Relaxed structures: PdTe

In PdTe, every Pd atom was replaced by Ca, Fe or Pt. Each began in the structure of PdTe, and the atoms and the lattice relaxed within its symmetry.

CaTe (P63/mmc), relaxed in PBEsol (our DFT code):
{"group": "P6_3/mmc", "cell": {"a": 4.391, "c": 7.553}, "sites": [["Ca", "2a", 0, 0, 0], ["Te", "2c", "1/3", "2/3", 0.25]]}

CaTe (P63/mmc), relaxed in r2SCAN-L (VASP):
{"group": "P6_3/mmc", "cell": {"a": 4.433, "c": 7.601}, "sites": [["Ca", "2a", 0, 0, 0], ["Te", "2c", "1/3", "2/3", 0.25]]}

CaTe (P63/mmc), relaxed in HISS (our DFT code):
{"group": "P6_3/mmc", "cell": {"a": 4.456, "c": 7.644}, "sites": [["Ca", "2a", 0, 0, 0], ["Te", "2c", "1/3", "2/3", 0.25]]}

CaTe (P63/mmc), relaxed in HSE06 (our DFT code):
{"group": "P6_3/mmc", "cell": {"a": 4.453, "c": 7.639}, "sites": [["Ca", "2a", 0, 0, 0], ["Te", "2c", "1/3", "2/3", 0.25]]}

PtTe (P63/mmc), relaxed in LDA (GPAW):
{"group": "P6_3/mmc", "cell": {"a": 4.183, "c": 5.505}, "sites": [["Pt", "2a", 0, 0, 0], ["Te", "2c", "1/3", "2/3", 0.25]]}

PtTe (P63/mmc), relaxed in r2SCAN-L (VASP):
{"group": "P6_3/mmc", "cell": {"a": 4.257, "c": 5.689}, "sites": [["Pt", "2a", 0, 0, 0], ["Te", "2c", "1/3", "2/3", 0.25]]}

PtTe (P63/mmc), relaxed in HISS (our DFT code):
{"group": "P6_3/mmc", "cell": {"a": 4.194, "c": 5.618}, "sites": [["Pt", "2a", 0, 0, 0], ["Te", "2c", "1/3", "2/3", 0.25]]}

PtTe (P63/mmc), relaxed in HSE06 (our DFT code):
{"group": "P6_3/mmc", "cell": {"a": 4.213, "c": 5.61}, "sites": [["Pt", "2a", 0, 0, 0], ["Te", "2c", "1/3", "2/3", 0.25]]}

PtTe (P63/mmc), relaxed in optB88-vdW (CP2K):
{"group": "P6_3/mmc", "cell": {"a": 4.333, "c": 5.681}, "sites": [["Pt", "2a", 0, 0, 0], ["Te", "2c", "1/3", "2/3", 0.25]]}
